Relaxed structures: NiAgCu2In2

In NiAgCu2In2, one Ag atom in 6 was replaced by Pd, Cd or Au. All runs used one cell of 36 atoms, in which the atoms and the lattice relaxed.

NiAgCu2In2 (P3m1), relaxed in r2SCAN+SOC:
{"group": "P3m1", "cell": {"a": 4.427, "c": 5.416}, "sites": [["Ag", "1a", 0, 0, 0.0081], ["Cu", "1a", 0, 0, 0.5132], ["Cu", "1b", "1/3", "2/3", 0.1893], ["In", "1b", "1/3", "2/3", 0.6988], ["In", "1c", "2/3", "1/3", 0.2993], ["Ni", "1c", "2/3", "1/3", 0.7912]]}

NiAgCu2In2 (P3m1), relaxed in HSEsol:
{"group": "P3m1", "cell": {"a": 4.41, "c": 5.344}, "sites": [["Ag", "1a", 0, 0, 0.994], ["Cu", "1a", 0, 0, 0.4896], ["Cu", "1b", "1/3", "2/3", 0.8046], ["In", "1b", "1/3", "2/3", 0.2963], ["In", "1c", "2/3", "1/3", 0.7038], ["Ni", "1c", "2/3", "1/3", 0.2117]]}

NiAgCu2In2 (P3m1), relaxed in HSE06:
{"group": "P3m1", "cell": {"a": 4.47, "c": 5.416}, "sites": [["Ag", "1a", 0, 0, 0.994], ["Cu", "1a", 0, 0, 0.4893], ["Cu", "1b", "1/3", "2/3", 0.8041], ["In", "1b", "1/3", "2/3", 0.2959], ["In", "1c", "2/3", "1/3", 0.7039], ["Ni", "1c", "2/3", "1/3", 0.2128]]}

Pd substituting for Ag in NiAgCu2In2 (P3m1), 1 in 6, relaxed in r2SCAN:
{"group": "P31m", "cell": {"a": 7.668, "c": 10.786}, "sites": [["Ag", "1a", 0, 0, 0.4962], ["Ag", "2b", "1/3", "2/3", 0.4971], ["Ag", "2b", "1/3", "2/3", 0.997], ["Cu", "1a", 0, 0, 0.2449], ["Cu", "1a", 0, 0, 0.7424], ["Cu", "2b", "1/3", "2/3", 0.2434], ["Cu", "2b", "1/3", "2/3", 0.7462], ["Cu", "3c", 0, 0.3341, 0.4009], ["Cu", "3c", 0, 0.3429, 0.9011], ["In", "3c", 0, 0.3228, 0.1454], ["In", "3c", 0, 0.3332, 0.6482], ["In", "3c", 0, 0.6667, 0.3523], ["In", "3c", 0, 0.677, 0.8552], ["Ni", "3c", 0, 0.6564, 0.1074], ["Ni", "3c", 0, 0.6656, 0.6078], ["Pd", "1a", 0, 0, 0.9942]]}

Pd substituting for Ag in NiAgCu2In2 (P3m1), 1 in 6, relaxed in PBEsol:
{"group": "P31m", "cell": {"a": 7.626, "c": 10.71}, "sites": [["Ag", "1a", 0, 0, 0.4965], ["Ag", "2b", "1/3", "2/3", 0.4972], ["Ag", "2b", "1/3", "2/3", 0.997], ["Cu", "1a", 0, 0, 0.2458], ["Cu", "1a", 0, 0, 0.7427], ["Cu", "2b", "1/3", "2/3", 0.2435], ["Cu", "2b", "1/3", "2/3", 0.7464], ["Cu", "3c", 0, 0.3338, 0.4], ["Cu", "3c", 0, 0.3433, 0.9002], ["In", "3c", 0, 0.3222, 0.1448], ["In", "3c", 0, 0.3332, 0.6475], ["In", "3c", 0, 0.6664, 0.3532], ["In", "3c", 0, 0.6773, 0.8559], ["Ni", "3c", 0, 0.6556, 0.1077], ["Ni", "3c", 0, 0.6656, 0.608], ["Pd", "1a", 0, 0, 0.9948]]}

Pd substituting for Ag in NiAgCu2In2 (P3m1), 1 in 6, relaxed in r2SCAN+SOC:
{"group": "P31m", "cell": {"a": 7.667, "c": 10.783}, "sites": [["Ag", "1a", 0, 0, 0.4962], ["Ag", "2b", "1/3", "2/3", 0.4971], ["Ag", "2b", "1/3", "2/3", 0.997], ["Cu", "1a", 0, 0, 0.2452], ["Cu", "1a", 0, 0, 0.7424], ["Cu", "2b", "1/3", "2/3", 0.2434], ["Cu", "2b", "1/3", "2/3", 0.7463], ["Cu", "3c", 0, 0.3344, 0.4006], ["Cu", "3c", 0, 0.3433, 0.9008], ["In", "3c", 0, 0.3223, 0.1452], ["In", "3c", 0, 0.3329, 0.6481], ["In", "3c", 0, 0.6669, 0.3525], ["In", "3c", 0, 0.6773, 0.8553], ["Ni", "3c", 0, 0.6558, 0.1076], ["Ni", "3c", 0, 0.6652, 0.6079], ["Pd", "1a", 0, 0, 0.9943]]}

Pd substituting for Ag in NiAgCu2In2 (P3m1), 1 in 6, relaxed in HSEsol:
{"group": "P31m", "cell": {"a": 7.629, "c": 10.667}, "sites": [["Ag", "1a", 0, 0, 0.4976], ["Ag", "2b", "1/3", "2/3", 0.4984], ["Ag", "2b", "1/3", "2/3", 0.9984], ["Cu", "1a", 0, 0, 0.2474], ["Cu", "1a", 0, 0, 0.7437], ["Cu", "2b", "1/3", "2/3", 0.2452], ["Cu", "2b", "1/3", "2/3", 0.7477], ["Cu", "3c", 0, 0.34, 0.395], ["Cu", "3c", 0, 0.3504, 0.8952], ["In", "3c", 0, 0.3164, 0.1402], ["In", "3c", 0, 0.3284, 0.6438], ["In", "3c", 0, 0.6711, 0.3556], ["In", "3c", 0, 0.6828, 0.8592], ["Ni", "3c", 0, 0.6488, 0.1114], ["Ni", "3c", 0, 0.6596, 0.6116], ["Pd", "1a", 0, 0, 0.9958]]}

Pd substituting for Ag in NiAgCu2In2 (P3m1), 1 in 6, relaxed in HSE06:
{"group": "P31m", "cell": {"a": 7.739, "c": 10.8}, "sites": [["Ag", "1a", 0, 0, 0.4976], ["Ag", "2b", "1/3", "2/3", 0.4989], ["Ag", "2b", "1/3", "2/3", 0.9988], ["Cu", "1a", 0, 0, 0.2476], ["Cu", "1a", 0, 0, 0.7433], ["Cu", "2b", "1/3", "2/3", 0.2455], ["Cu", "2b", "1/3", "2/3", 0.7482], ["Cu", "3c", 0, 0.342, 0.3926], ["Cu", "3c", 0, 0.354, 0.8928], ["In", "3c", 0, 0.3141, 0.1383], ["In", "3c", 0, 0.3272, 0.6423], ["In", "3c", 0, 0.6726, 0.3569], ["In", "3c", 0, 0.6858, 0.8609], ["Ni", "3c", 0, 0.6461, 0.1134], ["Ni", "3c", 0, 0.6582, 0.6137], ["Pd", "1a", 0, 0, 0.9961]]}

Cd substituting for Ag in NiAgCu2In2 (P3m1), 1 in 6, relaxed in r2SCAN:
{"group": "P31m", "cell": {"a": 7.671, "c": 10.892}, "sites": [["Ag", "1a", 0, 0, 0.4959], ["Ag", "2b", "1/3", "2/3", 0.4953], ["Ag", "2b", "1/3", "2/3", 0.9956], ["Cd", "1a", 0, 0, 0.9985], ["Cu", "1a", 0, 0, 0.2439], ["Cu", "1a", 0, 0, 0.744], ["Cu", "2b", "1/3", "2/3", 0.2443], ["Cu", "2b", "1/3", "2/3", 0.7414], ["Cu", "3c", 0, 0.3302, 0.9073], ["Cu", "3c", 0, 0.3349, 0.4069], ["In", "3c", 0, 0.3318, 0.651], ["In", "3c", 0, 0.3401, 0.1534], ["In", "3c", 0, 0.6616, 0.8474], ["In", "3c", 0, 0.6682, 0.3496], ["Ni", "3c", 0, 0.6653, 0.6031], ["Ni", "3c", 0, 0.6731, 0.1028]]}

Cd substituting for Ag in NiAgCu2In2 (P3m1), 1 in 6, relaxed in PBEsol:
{"group": "P31m", "cell": {"a": 7.628, "c": 10.82}, "sites": [["Ag", "1a", 0, 0, 0.496], ["Ag", "2b", "1/3", "2/3", 0.4954], ["Ag", "2b", "1/3", "2/3", 0.9957], ["Cd", "1a", 0, 0, 0.9985], ["Cu", "1a", 0, 0, 0.244], ["Cu", "1a", 0, 0, 0.7444], ["Cu", "2b", "1/3", "2/3", 0.2446], ["Cu", "2b", "1/3", "2/3", 0.7416], ["Cu", "3c", 0, 0.3297, 0.9064], ["Cu", "3c", 0, 0.335, 0.4061], ["In", "3c", 0, 0.3315, 0.6504], ["In", "3c", 0, 0.3405, 0.1527], ["In", "3c", 0, 0.6611, 0.8482], ["In", "3c", 0, 0.6684, 0.3504], ["Ni", "3c", 0, 0.665, 0.6034], ["Ni", "3c", 0, 0.6734, 0.1032]]}

Cd substituting for Ag in NiAgCu2In2 (P3m1), 1 in 6, relaxed in r2SCAN+SOC:
{"group": "P31m", "cell": {"a": 7.668, "c": 10.889}, "sites": [["Ag", "1a", 0, 0, 0.4959], ["Ag", "2b", "1/3", "2/3", 0.4953], ["Ag", "2b", "1/3", "2/3", 0.9956], ["Cd", "1a", 0, 0, 0.9985], ["Cu", "1a", 0, 0, 0.2438], ["Cu", "1a", 0, 0, 0.7439], ["Cu", "2b", "1/3", "2/3", 0.2442], ["Cu", "2b", "1/3", "2/3", 0.7414], ["Cu", "3c", 0, 0.3302, 0.9072], ["Cu", "3c", 0, 0.3348, 0.4069], ["In", "3c", 0, 0.3318, 0.6509], ["In", "3c", 0, 0.3401, 0.1533], ["In", "3c", 0, 0.6616, 0.8475], ["In", "3c", 0, 0.6682, 0.3497], ["Ni", "3c", 0, 0.6654, 0.6032], ["Ni", "3c", 0, 0.6731, 0.1029]]}

Cd substituting for Ag in NiAgCu2In2 (P3m1), 1 in 6, relaxed in HSEsol:
{"group": "P31m", "cell": {"a": 7.623, "c": 10.785}, "sites": [["Ag", "1a", 0, 0, 0.4969], ["Ag", "2b", "1/3", "2/3", 0.4961], ["Ag", "2b", "1/3", "2/3", 0.9963], ["Cd", "1a", 0, 0, 0.9995], ["Cu", "1a", 0, 0, 0.2452], ["Cu", "1a", 0, 0, 0.7454], ["Cu", "2b", "1/3", "2/3", 0.2452], ["Cu", "2b", "1/3", "2/3", 0.7426], ["Cu", "3c", 0, 0.3294, 0.9053], ["Cu", "3c", 0, 0.3339, 0.4048], ["In", "3c", 0, 0.3324, 0.649], ["In", "3c", 0, 0.3413, 0.1515], ["In", "3c", 0, 0.6611, 0.8483], ["In", "3c", 0, 0.6675, 0.3506], ["Ni", "3c", 0, 0.6662, 0.6043], ["Ni", "3c", 0, 0.6745, 0.1038]]}

Cd substituting for Ag in NiAgCu2In2 (P3m1), 1 in 6, relaxed in HSE06:
{"group": "P31m", "cell": {"a": 7.728, "c": 10.932}, "sites": [["Ag", "1a", 0, 0, 0.4967], ["Ag", "2b", "1/3", "2/3", 0.4963], ["Ag", "2b", "1/3", "2/3", 0.9965], ["Cd", "1a", 0, 0, 0.9996], ["Cu", "1a", 0, 0, 0.245], ["Cu", "1a", 0, 0, 0.7449], ["Cu", "2b", "1/3", "2/3", 0.2454], ["Cu", "2b", "1/3", "2/3", 0.7428], ["Cu", "3c", 0, 0.3298, 0.905], ["Cu", "3c", 0, 0.3342, 0.4044], ["In", "3c", 0, 0.3326, 0.6487], ["In", "3c", 0, 0.3414, 0.1513], ["In", "3c", 0, 0.6613, 0.8482], ["In", "3c", 0, 0.6676, 0.3506], ["Ni", "3c", 0, 0.6664, 0.6048], ["Ni", "3c", 0, 0.6748, 0.1043]]}

Au substituting for Ag in NiAgCu2In2 (P3m1), 1 in 6, relaxed in r2SCAN:
{"group": "P31m", "cell": {"a": 7.673, "c": 10.83}, "sites": [["Ag", "1a", 0, 0, 0.4943], ["Ag", "2b", "1/3", "2/3", 0.4967], ["Ag", "2b", "1/3", "2/3", 0.9968], ["Au", "1a", 0, 0, 0.993], ["Cu", "1a", 0, 0, 0.2391], ["Cu", "1a", 0, 0, 0.742], ["Cu", "2b", "1/3", "2/3", 0.2456], ["Cu", "2b", "1/3", "2/3", 0.744], ["Cu", "3c", 0, 0.3277, 0.906], ["Cu", "3c", 0, 0.3328, 0.4051], ["In", "3c", 0, 0.3363, 0.6504], ["In", "3c", 0, 0.3417, 0.1511], ["In", "3c", 0, 0.6617, 0.85], ["In", "3c", 0, 0.6669, 0.3505], ["Ni", "3c", 0, 0.6714, 0.6048], ["Ni", "3c", 0, 0.6774, 0.1039]]}

Au substituting for Ag in NiAgCu2In2 (P3m1), 1 in 6, relaxed in PBEsol:
{"group": "P31m", "cell": {"a": 7.63, "c": 10.756}, "sites": [["Ag", "1a", 0, 0, 0.4945], ["Ag", "2b", "1/3", "2/3", 0.4968], ["Ag", "2b", "1/3", "2/3", 0.9969], ["Au", "1a", 0, 0, 0.9935], ["Cu", "1a", 0, 0, 0.2396], ["Cu", "1a", 0, 0, 0.7425], ["Cu", "2b", "1/3", "2/3", 0.2458], ["Cu", "2b", "1/3", "2/3", 0.7441], ["Cu", "3c", 0, 0.3279, 0.9051], ["Cu", "3c", 0, 0.3332, 0.4044], ["In", "3c", 0, 0.3359, 0.6498], ["In", "3c", 0, 0.3416, 0.1505], ["In", "3c", 0, 0.6617, 0.8507], ["In", "3c", 0, 0.6672, 0.3513], ["Ni", "3c", 0, 0.6708, 0.6049], ["Ni", "3c", 0, 0.6771, 0.1042]]}

Au substituting for Ag in NiAgCu2In2 (P3m1), 1 in 6, relaxed in r2SCAN+SOC:
{"group": "P31m", "cell": {"a": 7.669, "c": 10.827}, "sites": [["Ag", "1a", 0, 0, 0.4943], ["Ag", "2b", "1/3", "2/3", 0.4967], ["Ag", "2b", "1/3", "2/3", 0.9968], ["Au", "1a", 0, 0, 0.993], ["Cu", "1a", 0, 0, 0.2385], ["Cu", "1a", 0, 0, 0.7423], ["Cu", "2b", "1/3", "2/3", 0.2457], ["Cu", "2b", "1/3", "2/3", 0.7439], ["Cu", "3c", 0, 0.327, 0.9061], ["Cu", "3c", 0, 0.333, 0.405], ["In", "3c", 0, 0.3362, 0.6503], ["In", "3c", 0, 0.3422, 0.1511], ["In", "3c", 0, 0.6613, 0.8501], ["In", "3c", 0, 0.6671, 0.3505], ["Ni", "3c", 0, 0.6713, 0.6049], ["Ni", "3c", 0, 0.6782, 0.1038]]}

Au substituting for Ag in NiAgCu2In2 (P3m1), 1 in 6, relaxed in HSEsol:
{"group": "P31m", "cell": {"a": 7.635, "c": 10.695}, "sites": [["Ag", "1a", 0, 0, 0.4965], ["Ag", "2b", "1/3", "2/3", 0.4973], ["Ag", "2b", "1/3", "2/3", 0.9974], ["Au", "1a", 0, 0, 0.9957], ["Cu", "1a", 0, 0, 0.2427], ["Cu", "1a", 0, 0, 0.7447], ["Cu", "2b", "1/3", "2/3", 0.2461], ["Cu", "2b", "1/3", "2/3", 0.7449], ["Cu", "3c", 0, 0.3257, 0.9024], ["Cu", "3c", 0, 0.3296, 0.4016], ["In", "3c", 0, 0.3375, 0.6476], ["In", "3c", 0, 0.3415, 0.1481], ["In", "3c", 0, 0.6606, 0.852], ["In", "3c", 0, 0.6644, 0.3523], ["Ni", "3c", 0, 0.6725, 0.6067], ["Ni", "3c", 0, 0.677, 0.1056]]}

Au substituting for Ag in NiAgCu2In2 (P3m1), 1 in 6, relaxed in HSE06:
{"group": "P31m", "cell": {"a": 7.739, "c": 10.836}, "sites": [["Ag", "1a", 0, 0, 0.4964], ["Ag", "2b", "1/3", "2/3", 0.4974], ["Ag", "2b", "1/3", "2/3", 0.9974], ["Au", "1a", 0, 0, 0.9957], ["Cu", "1a", 0, 0, 0.2421], ["Cu", "1a", 0, 0, 0.7448], ["Cu", "2b", "1/3", "2/3", 0.246], ["Cu", "2b", "1/3", "2/3", 0.7448], ["Cu", "3c", 0, 0.3255, 0.9025], ["Cu", "3c", 0, 0.3301, 0.4015], ["In", "3c", 0, 0.3373, 0.6476], ["In", "3c", 0, 0.3416, 0.148], ["In", "3c", 0, 0.6606, 0.8519], ["In", "3c", 0, 0.6648, 0.3521], ["Ni", "3c", 0, 0.6724, 0.6071], ["Ni", "3c", 0, 0.6773, 0.1058]]}
